Relaxed structures: Cs2LiYCl6

Biaxial strain was applied to Cs2LiYCl6 in the (110) plane. Positive strain is tensile. The atoms and the rest of the lattice relaxed, so that the only stress is the imposed one.

Cs2LiYCl6 (Fm-3m), -1% biaxial strain in the (110) plane, relaxed in PBE (VASP):
{"group": "Immm", "cell": {"a": 7.429, "b": 7.561, "c": 10.507}, "sites": [["Cl", "4i", 0, 0, 0.2513], ["Cl", "8n", 0.2499, 0.2515, 0.5], ["Cs", "4j", 0, 0.5, 0.2489], ["Li", "2c", 0, 0, 0.5], ["Y", "2a", 0, 0, 0]]}

Cs2LiYCl6 (Fm-3m), -0.5% biaxial strain in the (110) plane, relaxed in PBE (VASP):
{"group": "Immm", "cell": {"a": 7.467, "b": 7.532, "c": 10.56}, "sites": [["Cl", "4i", 0, 0, 0.2503], ["Cl", "8n", 0.2497, 0.249, 0], ["Cs", "4j", 0, 0.5, 0.2494], ["Li", "2c", 0, 0, 0.5], ["Y", "2a", 0, 0, 0]]}

Cs2LiYCl6 (Fm-3m), +0.5% biaxial strain in the (110) plane, relaxed in PBE (VASP):
{"group": "Immm", "cell": {"a": 7.478, "b": 7.542, "c": 10.666}, "sites": [["Cl", "4i", 0, 0, 0.2484], ["Cl", "8n", 0.2497, 0.249, 0], ["Cs", "4j", 0, 0.5, 0.2495], ["Li", "2c", 0, 0, 0.5], ["Y", "2a", 0, 0, 0]]}

Cs2LiYCl6 (Fm-3m), +1% biaxial strain in the (110) plane, relaxed in PBE (VASP):
{"group": "Immm", "cell": {"a": 7.453, "b": 7.58, "c": 10.719}, "sites": [["Cl", "4i", 0, 0, 0.2474], ["Cl", "8n", 0.25, 0.2514, 0.5], ["Cs", "4j", 0, 0.5, 0.2489], ["Li", "2c", 0, 0, 0.5], ["Y", "2a", 0, 0, 0]]}

Cs2LiYCl6 (Fm-3m), +1% biaxial strain in the (110) plane, other dimensions held, relaxed in PBE (VASP):
{"group": "Immm", "cell": {"a": 7.504, "b": 7.58, "c": 10.719}, "sites": [["Cl", "4i", 0, 0, 0.2475], ["Cl", "8n", 0.2491, 0.2483, 0], ["Cs", "4j", 0, 0.5, 0.2494], ["Li", "2c", 0, 0, 0.5], ["Y", "2a", 0, 0, 0]]}
